Relaxed structures: CuInSiO4

In CuInSiO4, one Si atom in 6 was replaced by Al, Ga or Bi. All runs used one cell of 42 atoms, in which the atoms and the lattice relaxed.

CuInSiO4 (Imma), relaxed in HSEsol:
{"group": "Imma", "cell": {"a": 5.672, "b": 6.831, "c": 7.713}, "sites": [["Cu", "4c", 0.25, 0.25, 0.25], ["In", "4b", 0, 0, 0.5], ["O", "8h", 0, 0.0513, 0.7661], ["O", "8i", 0.2413, 0.25, 0.0035], ["Si", "4e", 0, 0.25, 0.8776]]}

CuInSiO4 (Imma), relaxed in HSE06:
{"group": "Imma", "cell": {"a": 5.733, "b": 6.927, "c": 7.747}, "sites": [["Cu", "4c", 0.25, 0.25, 0.25], ["In", "4b", 0, 0, 0.5], ["O", "8h", 0, 0.0536, 0.7656], ["O", "8i", 0.2399, 0.25, 0.003], ["Si", "4e", 0, 0.25, 0.8772]]}

Al substituting for Si in CuInSiO4 (Imma), 1 in 6, spin-polarized, relaxed in r2SCAN:
{"group": "Imm2", "cell": {"a": 6.8, "b": 17.303, "c": 7.827}, "sites": [["Al", "2b", 0, 0.5, 0.8753], ["Cu", "4d", 0, 0.0798, 0.4985], ["Cu", "4d", 0, 0.2476, 0.4989], ["Cu", "4d", 0, 0.4145, 0.4962], ["In", "4c", 0.2496, 0.5, 0.2557], ["In", "8e", 0.2477, 0.3334, 0.749], ["O", "4c", 0.2004, 0, 0.0197], ["O", "4c", 0.2228, 0.5, 0.9929], ["O", "4d", 0, 0.0802, 0.2525], ["O", "4d", 0, 0.0871, 0.7467], ["O", "4d", 0, 0.245, 0.7443], ["O", "4d", 0, 0.2529, 0.2538], ["O", "4d", 0, 0.4118, 0.2529], ["O", "4d", 0, 0.4143, 0.7393], ["O", "8e", 0.2, 0.1669, 0.9826], ["O", "8e", 0.2005, 0.3324, 0.0169], ["Si", "2a", 0, 0, 0.1297], ["Si", "4d", 0, 0.1664, 0.8712], ["Si", "4d", 0, 0.3325, 0.1278]]}

Al substituting for Si in CuInSiO4 (Imma), 1 in 6, spin-polarized, relaxed in PBEsol:
{"group": "Imm2", "cell": {"a": 6.827, "b": 17.315, "c": 7.797}, "sites": [["Al", "2b", 0, 0.5, 0.875], ["Cu", "4d", 0, 0.0795, 0.4979], ["Cu", "4d", 0, 0.2474, 0.4995], ["Cu", "4d", 0, 0.4143, 0.496], ["In", "4c", 0.2499, 0.5, 0.2553], ["In", "8e", 0.2478, 0.3335, 0.7495], ["O", "4c", 0.2021, 0, 0.0204], ["O", "4c", 0.224, 0.5, 0.9917], ["O", "4d", 0, 0.0806, 0.2529], ["O", "4d", 0, 0.0868, 0.7451], ["O", "4d", 0, 0.2455, 0.7434], ["O", "4d", 0, 0.2524, 0.2556], ["O", "4d", 0, 0.4122, 0.2537], ["O", "4d", 0, 0.414, 0.7382], ["O", "8e", 0.2013, 0.1669, 0.982], ["O", "8e", 0.2017, 0.3321, 0.018], ["Si", "2a", 0, 0, 0.1294], ["Si", "4d", 0, 0.1663, 0.8711], ["Si", "4d", 0, 0.3323, 0.1283]]}

Ga substituting for Si in CuInSiO4 (Imma), 1 in 6, spin-polarized, relaxed in r2SCAN:
{"group": "Imm2", "cell": {"a": 6.814, "b": 17.336, "c": 7.845}, "sites": [["Cu", "4d", 0, 0.0807, 0.5015], ["Cu", "4d", 0, 0.2477, 0.4969], ["Cu", "4d", 0, 0.414, 0.4913], ["Ga", "2b", 0, 0.5, 0.8805], ["In", "4c", 0.2499, 0, 0.7631], ["In", "8e", 0.2478, 0.3326, 0.7472], ["O", "4c", 0.1995, 0, 0.0257], ["O", "4c", 0.2367, 0.5, 0.9985], ["O", "4d", 0, 0.0809, 0.2558], ["O", "4d", 0, 0.0867, 0.7489], ["O", "4d", 0, 0.2442, 0.7423], ["O", "4d", 0, 0.2536, 0.2517], ["O", "4d", 0, 0.4118, 0.7341], ["O", "4d", 0, 0.412, 0.2491], ["O", "8e", 0.1995, 0.1672, 0.9819], ["O", "8e", 0.2001, 0.333, 0.0144], ["Si", "2a", 0, 0, 0.1353], ["Si", "4d", 0, 0.1665, 0.8709], ["Si", "4d", 0, 0.3328, 0.1253]]}

Ga substituting for Si in CuInSiO4 (Imma), 1 in 6, spin-polarized, relaxed in PBEsol:
{"group": "Imm2", "cell": {"a": 6.84, "b": 17.344, "c": 7.816}, "sites": [["Cu", "4d", 0, 0.0803, 0.5007], ["Cu", "4d", 0, 0.2473, 0.4978], ["Cu", "4d", 0, 0.4136, 0.4909], ["Ga", "2b", 0, 0.5, 0.8806], ["In", "4c", 0.2496, 0, 0.7624], ["In", "8e", 0.248, 0.3327, 0.7478], ["O", "4c", 0.2013, 0, 0.0261], ["O", "4c", 0.2379, 0.5, 0.9968], ["O", "4d", 0, 0.0813, 0.2559], ["O", "4d", 0, 0.0864, 0.7474], ["O", "4d", 0, 0.2446, 0.7416], ["O", "4d", 0, 0.253, 0.2539], ["O", "4d", 0, 0.4117, 0.7326], ["O", "4d", 0, 0.4124, 0.2498], ["O", "8e", 0.2009, 0.1671, 0.9814], ["O", "8e", 0.2013, 0.3325, 0.0156], ["Si", "2a", 0, 0, 0.1347], ["Si", "4d", 0, 0.1664, 0.8709], ["Si", "4d", 0, 0.3324, 0.1258]]}

Ga substituting for Si in CuInSiO4 (Imma), 1 in 6, spin-polarized, relaxed in HSE06:
{"group": "Imm2", "cell": {"a": 6.781, "b": 17.368, "c": 7.863}, "sites": [["Cu", "4d", 0, 0.0863, 0.5085], ["Cu", "4d", 0, 0.2515, 0.504], ["Cu", "4d", 0, 0.4205, 0.4972], ["Ga", "2a", 0, 0, 0.119], ["In", "4c", 0.2493, 0, 0.7355], ["In", "8e", 0.247, 0.168, 0.2537], ["O", "4c", 0.199, 0.5, 0.9749], ["O", "4c", 0.2384, 0, 0.9991], ["O", "4d", 0, 0.0878, 0.7531], ["O", "4d", 0, 0.0883, 0.2632], ["O", "4d", 0, 0.2462, 0.7517], ["O", "4d", 0, 0.2561, 0.256], ["O", "4d", 0, 0.4134, 0.2505], ["O", "4d", 0, 0.4195, 0.7427], ["O", "8e", 0.1993, 0.3332, 0.017], ["O", "8e", 0.2009, 0.1666, 0.9877], ["Si", "2b", 0, 0.5, 0.8643], ["Si", "4d", 0, 0.167, 0.8767], ["Si", "4d", 0, 0.3336, 0.1284]]}

Bi substituting for Si in CuInSiO4 (Imma), 1 in 6, spin-polarized, relaxed in r2SCAN:
{"group": "Imm2", "cell": {"a": 6.892, "b": 17.685, "c": 7.926}, "sites": [["Bi", "2a", 0, 0, 0.1201], ["Cu", "4d", 0, 0.0966, 0.5343], ["Cu", "4d", 0, 0.2556, 0.5092], ["Cu", "4d", 0, 0.4189, 0.485], ["In", "4c", 0.2457, 0.5, 0.2088], ["In", "8e", 0.25, 0.1728, 0.2587], ["O", "4c", 0.1992, 0.5, 0.949], ["O", "4c", 0.227, 0.5, 0.4694], ["O", "4d", 0, 0.0883, 0.7667], ["O", "4d", 0, 0.1036, 0.2986], ["O", "4d", 0, 0.2434, 0.7546], ["O", "4d", 0, 0.2609, 0.2646], ["O", "4d", 0, 0.4142, 0.236], ["O", "4d", 0, 0.4176, 0.7319], ["O", "8e", 0.1962, 0.1651, 0.9963], ["O", "8e", 0.1974, 0.33, 0.0188], ["Si", "2b", 0, 0.5, 0.8434], ["Si", "4d", 0, 0.1668, 0.8839], ["Si", "4d", 0, 0.3333, 0.1287]]}

Bi substituting for Si in CuInSiO4 (Imma), 1 in 6, spin-polarized, relaxed in PBEsol:
{"group": "Imm2", "cell": {"a": 6.916, "b": 17.666, "c": 7.899}, "sites": [["Bi", "2b", 0, 0.5, 0.8814], ["Cu", "4d", 0, 0.0806, 0.515], ["Cu", "4d", 0, 0.244, 0.4907], ["Cu", "4d", 0, 0.4031, 0.4649], ["In", "4c", 0.2458, 0, 0.7924], ["In", "8e", 0.2499, 0.3276, 0.7413], ["O", "4c", 0.2009, 0, 0.0535], ["O", "4c", 0.2252, 0, 0.53], ["O", "4d", 0, 0.0832, 0.2693], ["O", "4d", 0, 0.0853, 0.7625], ["O", "4d", 0, 0.2396, 0.7337], ["O", "4d", 0, 0.256, 0.2471], ["O", "4d", 0, 0.3971, 0.7002], ["O", "4d", 0, 0.4123, 0.2327], ["O", "8e", 0.1974, 0.3346, 0.0042], ["O", "8e", 0.1988, 0.1698, 0.9803], ["Si", "2a", 0, 0, 0.1577], ["Si", "4d", 0, 0.1667, 0.8709], ["Si", "4d", 0, 0.3329, 0.116]]}

Bi substituting for Si in CuInSiO4 (Imma), 1 in 6, spin-polarized, relaxed in HSEsol:
{"group": "Imm2", "cell": {"a": 6.787, "b": 17.529, "c": 7.894}, "sites": [["Bi", "2b", 0, 0.5, 0.8776], ["Cu", "4d", 0, 0.0805, 0.5135], ["Cu", "4d", 0, 0.2453, 0.492], ["Cu", "4d", 0, 0.4025, 0.468], ["In", "4c", 0.2451, 0, 0.7877], ["In", "8e", 0.2499, 0.3269, 0.7421], ["O", "4c", 0.2007, 0, 0.0456], ["O", "4c", 0.2282, 0, 0.5292], ["O", "4d", 0, 0.0824, 0.266], ["O", "4d", 0, 0.086, 0.7634], ["O", "4d", 0, 0.2399, 0.7377], ["O", "4d", 0, 0.2566, 0.2451], ["O", "4d", 0, 0.3964, 0.7049], ["O", "4d", 0, 0.4128, 0.2348], ["O", "8e", 0.1984, 0.3352, 0.004], ["O", "8e", 0.1991, 0.1704, 0.9828], ["Si", "2a", 0, 0, 0.1528], ["Si", "4d", 0, 0.1669, 0.8725], ["Si", "4d", 0, 0.3338, 0.1167]]}

Bi substituting for Si in CuInSiO4 (Imma), 1 in 6, spin-polarized, relaxed in HSE06:
{"group": "Imm2", "cell": {"a": 6.879, "b": 17.746, "c": 7.929}, "sites": [["Bi", "2b", 0, 0.5, 0.8778], ["Cu", "4d", 0, 0.08, 0.5133], ["Cu", "4d", 0, 0.245, 0.4919], ["Cu", "4d", 0, 0.403, 0.468], ["In", "4c", 0.2443, 0, 0.788], ["In", "8e", 0.249, 0.3266, 0.7417], ["O", "4c", 0.1986, 0, 0.0455], ["O", "4c", 0.2304, 0, 0.5298], ["O", "4d", 0, 0.0815, 0.266], ["O", "4d", 0, 0.0863, 0.7635], ["O", "4d", 0, 0.2392, 0.7382], ["O", "4d", 0, 0.2567, 0.2446], ["O", "4d", 0, 0.3959, 0.7055], ["O", "4d", 0, 0.4118, 0.2342], ["O", "8e", 0.1963, 0.3348, 0.0036], ["O", "8e", 0.1967, 0.17, 0.9832], ["Si", "2a", 0, 0, 0.1529], ["Si", "4d", 0, 0.1667, 0.8727], ["Si", "4d", 0, 0.3334, 0.1164]]}
